B3NPAs (Cm)

The starting structure is that of BP (F-43m), with 1/3 of the P replaced by As and 1/3 of the P replaced by N in one ordered arrangement.

Method
We optimised the atoms and lattice with plane-wave PBEsol in VASP, keeping the symmetry. For comparison we relaxed it with the machine-learned potential MACE-MPA-0 and r2SCAN (VASP).

Computing times, on virtual CPUs of a shared server
Method | k-points | Work | Runs | Total CPU time
PBEsol (VASP) | 9×6×9 | 4 cells of 12 atoms, relaxed | 21 | 41 min
r2SCAN (VASP) | 9×6×9 | 4 cells of 12 atoms, relaxed | 16 | 2.1 h
MACE-MPA-0 | n/a | 4 cells of 12 atoms, relaxed, some with phonons and elastic constants | 170 | 2.8 min
This crystal was computed as one of a series. A total includes any relaxation, mostly from another method's geometry, and further runs for band edges, spin states, other properties or references, whose cells and meshes can differ.

A machine-learned potential finds that this structure, once disturbed, distorts and gains at least 112 meV per atom. The formation energy's elemental references include orthorhombic P.

Structure
The crystal is monoclinic, Cm (No. 8), with a = 15.928 Å, b = 3.082 Å, c = 5.344 Å, β = 109.4°. Its sites are B 2a (0.9908, 0, 0.961), 2a (0.6482, 0, 0.973), 2a (0.8429, 0, 0.537), 2a (0.3449, 0, 0.983), 2a (0.5042, 0, 0.556), 2a (0.1672, 0, 0.505); N 2a (0.8819, 0, 0.863), 2a (0.5358, 0, 0.870); P 2a (0.3807, 0, 0.387), 2a (0.2052, 0, 0.871); As 2a (0.0382, 0, 0.375), 2a (0.7099, 0, 0.370).

Properties
Band gap (eV): PBEsol gives 0.00, r2SCAN gives 0.32
Formation energy (eV/atom): PBEsol gives −0.093, MACE-MPA-0 gives −0.076
Volume per atom (Å³): PBEsol gives 10.31, MACE-MPA-0 gives 10.63, r2SCAN gives 10.42
Bulk modulus (GPa): MACE-MPA-0 gives 196

It has no band gap in PBEsol.

Stability
At 0 K, MACE-MPA-0 finds no imaginary vibration in a supercell of 48 atoms.